Relaxed structures: MgB2

In MgB2, one Mg atom in 8 was replaced by Na or Y. All runs used one cell of 24 atoms, in which the atoms and the lattice relaxed.

MgB2 (P6/mmm), relaxed in LDA+SOC (our DFT code):
{"group": "P6/mmm", "cell": {"a": 3.038, "c": 3.446}, "sites": [["B", "2d", "1/3", "2/3", 0.5], ["Mg", "1a", 0, 0, 0]]}

MgB2 (P6/mmm), relaxed in N12 (VASP):
{"group": "P6/mmm", "cell": {"a": 3.039, "c": 3.435}, "sites": [["B", "2d", "1/3", "2/3", 0.5], ["Mg", "1a", 0, 0, 0]]}

Na substituting for Mg in MgB2 (P6/mmm), 1 in 8, relaxed in r2SCAN (our DFT code):
{"group": "P6/mmm", "cell": {"a": 6.142, "c": 7.132}, "sites": [["B", "4h", "1/3", "2/3", 0.2532], ["B", "12o", 0.1672, 0.3345, 0.2555], ["Mg", "1b", 0, 0, 0.5], ["Mg", "3f", 0, 0.5, 0], ["Mg", "3g", 0, 0.5, 0.5], ["Na", "1a", 0, 0, 0]]}

Na substituting for Mg in MgB2 (P6/mmm), 1 in 8, relaxed in PBEsol (VASP):
{"group": "P6/mmm", "cell": {"a": 6.13, "c": 7.107}, "sites": [["B", "4h", "1/3", "2/3", 0.2529], ["B", "12o", 0.1672, 0.3344, 0.2554], ["Mg", "1b", 0, 0, 0.5], ["Mg", "3f", 0, 0.5, 0], ["Mg", "3g", 0, 0.5, 0.5], ["Na", "1a", 0, 0, 0]]}

Na substituting for Mg in MgB2 (P6/mmm), 1 in 8, relaxed in LDA+SOC (our DFT code):
{"group": "P6/mmm", "cell": {"a": 6.074, "c": 7.015}, "sites": [["B", "4h", "1/3", "2/3", 0.2529], ["B", "12o", 0.1672, 0.3344, 0.2554], ["Mg", "1b", 0, 0, 0.5], ["Mg", "3f", 0, 0.5, 0], ["Mg", "3g", 0, 0.5, 0.5], ["Na", "1a", 0, 0, 0]]}

Na substituting for Mg in MgB2 (P6/mmm), 1 in 8, relaxed in N12 (VASP):
{"group": "P6/mmm", "cell": {"a": 6.077, "c": 7.006}, "sites": [["B", "4h", "1/3", "2/3", 0.2534], ["B", "12o", 0.1671, 0.3342, 0.2554], ["Mg", "1b", 0, 0, 0.5], ["Mg", "3f", 0, 0.5, 0], ["Mg", "3g", 0, 0.5, 0.5], ["Na", "1a", 0, 0, 0]]}

Na substituting for Mg in MgB2 (P6/mmm), 1 in 8, relaxed in r2SCAN+SOC (our DFT code):
{"group": "P6/mmm", "cell": {"a": 6.139, "c": 7.139}, "sites": [["B", "4h", "1/3", "2/3", 0.2531], ["B", "12o", 0.1672, 0.3344, 0.2556], ["Mg", "1b", 0, 0, 0.5], ["Mg", "3f", 0, 0.5, 0], ["Mg", "3g", 0, 0.5, 0.5], ["Na", "1a", 0, 0, 0]]}

Na substituting for Mg in MgB2 (P6/mmm), 1 in 8, relaxed in HSE06 (our DFT code):
{"group": "P6/mmm", "cell": {"a": 6.135, "c": 7.136}, "sites": [["B", "4h", "1/3", "2/3", 0.2536], ["B", "12o", 0.1672, 0.3344, 0.2556], ["Mg", "1b", 0, 0, 0.5], ["Mg", "3f", 0, 0.5, 0], ["Mg", "3g", 0, 0.5, 0.5], ["Na", "1a", 0, 0, 0]]}

Y substituting for Mg in MgB2 (P6/mmm), 1 in 8, relaxed in r2SCAN (our DFT code):
{"group": "P6/mmm", "cell": {"a": 6.189, "c": 7.183}, "sites": [["B", "4h", "1/3", "2/3", 0.2572], ["B", "12o", 0.1694, 0.3387, 0.2549], ["Mg", "1b", 0, 0, 0.5], ["Mg", "3f", 0, 0.5, 0], ["Mg", "3g", 0, 0.5, 0.5], ["Y", "1a", 0, 0, 0]]}

Y substituting for Mg in MgB2 (P6/mmm), 1 in 8, relaxed in PBEsol (VASP):
{"group": "P6/mmm", "cell": {"a": 6.174, "c": 7.141}, "sites": [["B", "4h", "1/3", "2/3", 0.257], ["B", "12o", 0.169, 0.3381, 0.2545], ["Mg", "1b", 0, 0, 0.5], ["Mg", "3f", 0, 0.5, 0], ["Mg", "3g", 0, 0.5, 0.5], ["Y", "1a", 0, 0, 0]]}

Y substituting for Mg in MgB2 (P6/mmm), 1 in 8, relaxed in LDA+SOC (our DFT code):
{"group": "P6/mmm", "cell": {"a": 6.118, "c": 7.065}, "sites": [["B", "4h", "1/3", "2/3", 0.2573], ["B", "12o", 0.1691, 0.3382, 0.2549], ["Mg", "1b", 0, 0, 0.5], ["Mg", "3f", 0, 0.5, 0], ["Mg", "3g", 0, 0.5, 0.5], ["Y", "1a", 0, 0, 0]]}

Y substituting for Mg in MgB2 (P6/mmm), 1 in 8, relaxed in N12 (VASP):
{"group": "P6/mmm", "cell": {"a": 6.124, "c": 7.042}, "sites": [["B", "4h", "1/3", "2/3", 0.2577], ["B", "12o", 0.1691, 0.3383, 0.2557], ["Mg", "1b", 0, 0, 0.5], ["Mg", "3f", 0, 0.5, 0], ["Mg", "3g", 0, 0.5, 0.5], ["Y", "1a", 0, 0, 0]]}

Y substituting for Mg in MgB2 (P6/mmm), 1 in 8, relaxed in r2SCAN+SOC (our DFT code):
{"group": "P6/mmm", "cell": {"a": 6.191, "c": 7.176}, "sites": [["B", "4h", "1/3", "2/3", 0.2571], ["B", "12o", 0.1693, 0.3387, 0.255], ["Mg", "1b", 0, 0, 0.5], ["Mg", "3f", 0, 0.5, 0], ["Mg", "3g", 0, 0.5, 0.5], ["Y", "1a", 0, 0, 0]]}

Y substituting for Mg in MgB2 (P6/mmm), 1 in 8, relaxed in HSE06 (our DFT code):
{"group": "P6/mmm", "cell": {"a": 6.191, "c": 7.145}, "sites": [["B", "4h", "1/3", "2/3", 0.2571], ["B", "12o", 0.1692, 0.3384, 0.2548], ["Mg", "1b", 0, 0, 0.5], ["Mg", "3f", 0, 0.5, 0], ["Mg", "3g", 0, 0.5, 0.5], ["Y", "1a", 0, 0, 0]]}
